HfZr3O8 (Cm)

HfZr3O8 was modelled from HfTi3O8 (Cm; itself made from TiO2 by substitution) by replacing Ti by Zr.

The geometry is from PBEsol (GPAW, 800 eV cutoff) under symmetry constraints. Single-point runs followed with the hybrid HSE06 (VASP) and r2SCAN (VASP). Values from the machine-learned potential MACE-MPA-0+D3(BJ) follow a separate relaxation.

Computing times, on virtual CPUs of a shared server
Method | k-points | One run
PBEsol (GPAW) | 7×7×4 | 6.8 min on 8 CPUs
r2SCAN (VASP) | 7×7×4 | not given
HSE06 (VASP) | 4×4×2 | not given
MACE-MPA-0+D3(BJ) | n/a | under 1 s on 1 CPU
One run is the wall time to compute the 12-atom cell from scratch, at fixed geometry with those k-points, plus any analysis of its bands, orbitals and charges, which differs between methods.

In PBEsol, the conduction edge lies off the points of symmetry and was only roughly located, which at times puts the electron mass 10% or more off.

Monoclinic, Cm (No. 8), with a = 13.164 Å, b = 3.969 Å, c = 7.000 Å, β = 107.1°
O 2a (0.0590, 0, 0.379), 2a (0.6432, 0, 0.709), 2a (0.1302, 0, 0.004), 2a (0.9413, 0, 0.623), 2a (0.7397, 0, 0.354), 2a (0.8704, 0, 0.997), 2a (0.2600, 0, 0.648), 2a (0.3560, 0, 0.291)
Zr 2a (0.8073, 0, 0.713), 2a (0.1927, 0, 0.286), 2a (0.8984, 0, 0.290)
Hf 2a (0.1018, 0, 0.708)

Hf has 6 O at 1.99 to 2.24 Å; Zr has 6 O at 1.90 to 2.43 Å.

Property | Method and value
Band gap (eV) | PBEsol gives 4.47, HSE06 gives 6.16, r2SCAN gives 5.06
Formation energy (eV/atom) | PBEsol gives −3.463, MACE-MPA-0+D3(BJ) gives −3.543
Volume per atom (Å³) | PBEsol gives 14.56, MACE-MPA-0+D3(BJ) gives 15.05
Bulk modulus (GPa) | MACE-MPA-0+D3(BJ) gives 157
Harmonic-mean electron mass (m_e) | PBEsol gives 2.383

In PBEsol the gap is indirect; the valence edge is mainly O p; the conduction edge is mainly Zr d.

At 0 K, MACE-MPA-0+D3(BJ) finds no imaginary vibration in a supercell of 48 atoms.